Relaxed structures: BPO4

Biaxial strain was applied to BPO4 in the (001) plane. Positive strain is tensile. The atoms and the rest of the lattice relaxed, so that the only stress is the imposed one.

BPO4 (P1), -1% biaxial strain in the (001) plane, relaxed in PBEsol (Quantum ESPRESSO):
18
Lattice="2.1238 -3.9433 0.0015 2.291 3.9455 0.0012 -0.1641 -0.5377 10.2194" pbc="T T T"
O 3.172 -1.409 0.563
O 1.513 0.226 1.246
P 0.999 1.59 1.811
O 1.73 -2.582 2.353
O 1.884 2.161 2.905
B 3.212 1.888 3.518
O 1.419 -0.788 3.98
O 3.177 0.869 4.52
P 2.286 -0.224 5.156
O 3.219 -1.304 5.694
O 1.375 0.323 6.246
B 3.068 -2.3 6.832
O 1.692 -2.453 7.183
O 1.774 2.038 7.928
B 0.831 -1.879 8.032
O 1.284 -1.036 9.107
O 3.263 0.407 9.879
P 2.294 -0.647 10.156

BPO4 (P1), -2% biaxial strain in the (001) plane, relaxed in PBEsol (Quantum ESPRESSO):
18
Lattice="2.1023 -3.9035 0.0008 2.2678 3.9057 0.0034 -0.1583 -0.5284 10.2476" pbc="T T T"
O 3.166 -1.397 0.561
O 1.502 0.209 1.249
P 0.987 1.571 1.815
O 1.693 -2.558 2.348
O 1.846 2.143 2.928
B 3.177 1.879 3.529
O 1.409 -0.757 3.98
O 3.165 0.875 4.545
P 2.273 -0.22 5.172
O 3.198 -1.309 5.703
O 1.368 0.301 6.279
B 3.031 -2.285 6.854
O 1.657 -2.44 7.198
O 1.737 2.027 7.962
B 0.815 -1.856 8.059
O 1.281 -1.008 9.123
O 3.251 0.426 9.909
P 2.287 -0.633 10.179

BPO4 (P1), -3% biaxial strain in the (001) plane, relaxed in PBEsol (Quantum ESPRESSO):
18
Lattice="2.0809 -3.8637 0.0002 2.2447 3.8658 0.005 -0.1542 -0.5198 10.2781" pbc="T T T"
O 3.159 -1.384 0.56
O 1.49 0.192 1.251
P 0.974 1.551 1.819
O 1.657 -2.535 2.344
O 1.809 2.125 2.95
B 3.141 1.87 3.54
O 1.398 -0.727 3.982
O 3.153 0.88 4.569
P 2.258 -0.217 5.189
O 3.177 -1.312 5.713
O 1.358 0.28 6.31
B 2.994 -2.27 6.876
O 1.622 -2.427 7.216
O 1.7 2.016 7.995
B 0.8 -1.834 8.087
O 1.276 -0.981 9.141
O 3.238 0.444 9.941
P 2.278 -0.62 10.204

BPO4 (P1), -3% biaxial strain in the (001) plane, other dimensions held, relaxed in PBEsol (Quantum ESPRESSO):
18
Lattice="2.0808 -3.8637 0.0019 2.2448 3.8659 -0.0018 -0.1667 -0.5313 10.1937" pbc="T T T"
O 3.166 -1.379 0.545
O 1.497 0.195 1.238
P 0.969 1.551 1.798
O 1.648 -2.537 2.314
O 1.799 2.123 2.932
B 3.136 1.866 3.505
O 1.396 -0.729 3.942
O 3.153 0.873 4.532
P 2.257 -0.224 5.147
O 3.17 -1.324 5.668
O 1.35 0.266 6.265
B 2.978 -2.287 6.825
O 1.603 -2.448 7.155
O 1.681 2 7.942
B 0.783 -1.849 8.025
O 1.267 -0.974 9.051
O 3.235 0.441 9.846
P 2.276 -0.624 10.11
